Relaxed structures: GeBi2Te4

In a sheet of strained GeBi2Te4, one Bi atom in 8 was replaced by Cd or Pb. All runs used one cell of 28 atoms, in which the atoms relaxed at a fixed lattice.

A sheet of GeBi2Te4, under +1% of biaxial strain in its plane, relaxed in PBEsol:
28
Lattice="8.6712 0 0 -4.3356 7.5095 0 0 0 24.1497" pbc="T T F"
Te 0 0 6.665
Te 4.336 0 6.665
Te -2.168 3.755 6.665
Te 2.168 3.755 6.665
Bi 0 2.503 8.387
Bi 4.336 2.503 8.387
Bi -2.168 6.258 8.387
Bi 2.168 6.258 8.387
Te 2.168 1.252 10.451
Te 6.503 1.252 10.451
Te 0 5.006 10.451
Te 4.336 5.006 10.451
Ge 0 0 12.075
Ge 4.336 0 12.075
Ge -2.168 3.755 12.075
Ge 2.168 3.755 12.075
Te 0 2.503 13.699
Te 4.336 2.503 13.699
Te -2.168 6.258 13.699
Te 2.168 6.258 13.699
Bi 2.168 1.252 15.763
Bi 6.503 1.252 15.763
Bi 0 5.006 15.763
Bi 4.336 5.006 15.763
Te 0 0 17.484
Te 4.336 0 17.484
Te -2.168 3.755 17.484
Te 2.168 3.755 17.484

Cd substituting for Bi in a sheet of GeBi2Te4, under +1% of biaxial strain in its plane, 1 in 8, spin-polarized, relaxed in PBEsol:
28
Lattice="8.6712 0 0 -4.3356 7.5095 0 0 0 24.1497" pbc="T T F"
Te 0 0 6.684
Te 4.336 0 6.684
Te -2.168 3.755 6.681
Te 2.168 3.755 6.684
Bi -0.003 2.505 8.416
Bi 4.339 2.505 8.416
Bi -2.168 6.254 8.416
Bi 2.168 6.258 8.393
Te 2.168 1.252 10.444
Te 6.503 1.277 10.471
Te -0.022 4.994 10.471
Te 4.357 4.994 10.471
Ge 0.008 0.004 12.098
Ge 4.328 0.004 12.098
Ge 2.168 3.746 12.098
Ge -2.168 3.755 12.164
Te 0.042 2.479 13.678
Te 4.293 2.479 13.678
Te -2.168 6.307 13.678
Te 2.168 6.258 13.663
Bi 6.503 1.237 15.763
Bi 0.013 5.014 15.763
Bi 4.323 5.014 15.763
Cd 2.168 1.252 15.858
Te 0.034 0.02 17.365
Te 4.302 0.02 17.365
Te 2.168 3.715 17.365
Te -2.168 3.755 17.465

Pb substituting for Bi in a sheet of GeBi2Te4, under +1% of biaxial strain in its plane, 1 in 8, spin-polarized, relaxed in PBEsol:
28
Lattice="8.6712 0 0 -4.3356 7.5095 0 0 0 24.1497" pbc="T T F"
Te 0.003 0.002 6.662
Te 4.332 0.002 6.662
Te -2.168 3.755 6.682
Te 2.168 3.751 6.662
Bi 0.008 2.499 8.392
Bi 4.328 2.499 8.392
Bi -2.168 6.267 8.392
Bi 2.168 6.258 8.397
Te 6.503 1.234 10.443
Te 0.015 5.015 10.443
Te 4.321 5.015 10.443
Te 2.168 1.252 10.45
Ge 0 0 12.087
Ge 4.336 0 12.087
Ge -2.168 3.755 12.071
Ge 2.168 3.755 12.087
Te -0.03 2.521 13.67
Te 4.366 2.521 13.67
Te -2.168 6.223 13.67
Te 2.168 6.258 13.694
Bi 6.503 1.24 15.784
Pb 2.168 1.252 15.752
Bi 0.01 5.012 15.784
Bi 4.325 5.012 15.784
Te -2.168 3.755 17.489
Te 2.168 3.785 17.482
Te 0.026 7.494 17.482
Te 4.309 7.494 17.482
